Relaxed structures: Cu2S

In Cu2S, every Cu atom was replaced by Li, Na or Ag. Each began in the structure of Cu2S, and the atoms and the lattice relaxed within its symmetry.

Cu2S (Fm-3m), unstable to distortion according to a learned potential, relaxed in PBEsol (VASP):
{"group": "Fm-3m", "cell": {"a": 5.478}, "sites": [["Cu", "8c", 0.25, 0.25, 0.25], ["S", "4a", 0, 0, 0]]}

Cu2S (Fm-3m), unstable to distortion according to a learned potential, relaxed in MS2 (GPAW):
{"group": "Fm-3m", "cell": {"a": 5.52}, "sites": [["Cu", "8c", 0.25, 0.25, 0.25], ["S", "4a", 0, 0, 0]]}

Ag2S (Fm-3m), unstable to distortion according to a learned potential, relaxed in MS2 (GPAW):
{"group": "Fm-3m", "cell": {"a": 6.158}, "sites": [["Ag", "8c", 0.25, 0.25, 0.25], ["S", "4a", 0, 0, 0]]}
